Ba2InGa3 (Cm)

The starting structure is a calculated one from the Alexandria database (agm005637628).

PBEsol: plane-wave DFT (our DFT code), gave the structure
HSE06: hybrid DFT (our DFT code), relaxed for itself

Computing times, on virtual CPUs of a shared AMD EPYC server
Method | k-points | One run
PBEsol (our DFT code) | 10×10×7 | 3 min on 1 CPU
r2SCAN (VASP) | 10×10×7 | not given
HSEsol (our DFT code) | 8×8×6 | 80 s on 8 CPUs
HSE06 (our DFT code) | 8×8×6 | 84 s on 8 CPUs
One run is the wall time to compute the 6-atom cell from scratch, at fixed geometry with those k-points, plus any analysis of its bands, orbitals and charges, which differs between methods.

The plasma energy is the unscreened one, from the bands' slopes on the Fermi surface, which was sampled on a fine grid of its own, and not on the k-mesh. It is not the plasmon's energy, which is shifted by transitions between bands. Among metals that have been measured, Drude fits to optical data mostly come within 10% of such values for simple and noble metals. They are up to about 40% lower for transition metals and their compounds, and lower still for strongly correlated ones. The mean over directions is a root mean square. The resistivity is only the part that phonons cause in a perfect, ordered crystal, by the Boltzmann equation with harmonic phonons and no thermal expansion. In tests, half of 74 compounds measured 1.1 to 2 times r2SCAN's value, or 1.2 to 2.1 times PBEsol's, in part from their defects. A quarter measured more, carbides often several times as much, and a few about a third less than was computed. The mean over directions is the inverse of the mean conductivity, and is near a polycrystal's value. HSE06 tends to make a metal's bands too wide and its moments too large, so a GGA is often nearer to measurement.

The crystal is monoclinic, Cm (No. 8), with a = 11.299 Å, b = 4.937 Å, c = 7.837 Å, β = 133.6°. Its sites are Ga 2a (0.6666, 0, 0.944), 2a (0.3244, 0, 0.619), 2a (0.1806, 0, 0.786); In 2a (0.8226, 0, 0.427); Ba 2a (0.9999, 0, 0.005), 2a (0.5007, 0, 0.389).

Method | Formation energy (eV/atom) | Volume per atom (Å³) | Resistivity from phonons at 300 K (mean over directions), in μΩ cm | Drude plasma energy (mean over directions), in eV
PBEsol | −0.506 | 26.40 | 35.0 | 2.60
HSE06 | −0.517 | 27.70 | n/a | n/a

It has no band gap in PBEsol. It has none in HSEsol or HSE06 either.

At 0 K, PBEsol finds no imaginary vibration in a supercell of 108 atoms.